Computed properties of MgIn2ZrN4 (I-42m)

This crystal was derived from MgGa2SnN4 (I-42m) by replacing Ga by In, then replacing Sn by Zr.

Structure relaxed by HSE06 in our DFT code. Also run on that structure: PBEsol+SOC (GPAW). Relaxed separately: r2SCAN (our DFT code) and the machine-learned potential PET-OMat-S.

Computing times, on virtual CPUs of a shared AMD EPYC server
Method | k-points | One run
HSE06 (our DFT code) | 7×7×7 | 45 s on 4 CPUs
HSE06 (VASP) | 3×3×3 | not given
r2SCAN (our DFT code) | 7×7×7 | 42 s on 1 CPU
PBEsol+SOC (GPAW) | 7×7×7 | not given
r2SCAN+D3(BJ)-ATM (our DFT code) | 7×7×7 | 20 s on 1 CPU
TM (VASP) | 7×7×7 | not given
HSE12 (our DFT code) | 3×3×3 | 37 s on 1 CPU
PET-OMat-S | n/a | under 1 s on 1 CPU
One run is the wall time to compute the 8-atom cell from scratch, at fixed geometry with those k-points, plus any analysis of its bands, orbitals and charges, which differs between methods. Semilocal runs correct the energies, forces and stresses of HSE06 (VASP) and HSE12 (our DFT code) for a coarse k-mesh, and a single run's time leaves them out.

The crystal is tetragonal, I-42m (No. 121), with a = 4.921 Å, c = 9.769 Å. Its sites are N 8i (0.246, 0.246, 0.381); Mg 2a (0, 0, 0); In 4d (0, 1/2, 1/4); Zr 2b (0, 0, 1/2). Mg has 4 N at 2.12 Å; Zr has 4 N at 2.07 Å; In has 4 N at 2.16 Å.

At 0 K, HSE06 finds no imaginary vibration at the zone centre.

Property | Method and value
Band gap (eV) | HSE06 gives 2.43, r2SCAN gives 1.75, PBEsol+SOC gives 1.36
Formation energy (eV/atom) | HSE06 gives −0.595, r2SCAN gives −0.747, PET-OMat-S gives −0.613
Volume per atom (Å³) | HSE06 gives 14.79, r2SCAN gives 14.89, PET-OMat-S gives 15.26
Bulk modulus (GPa) | PET-OMat-S gives 120
Harmonic-mean electron mass (m_e) | r2SCAN gives 0.332
Harmonic-mean hole mass (m_e) | r2SCAN gives 1.96
Shear modulus (GPa) | PET-OMat-S gives 50
Debye temperature from elasticity (K) | PET-OMat-S gives 407
Highest TO phonon at Γ (cm⁻¹) | HSE06 gives 705, r2SCAN gives 690, PET-OMat-S gives 664

In HSE06 the gap is indirect; the conduction edge is mainly N s and In s. In VASP, HSE06 gives a formation energy of −0.643 eV/atom.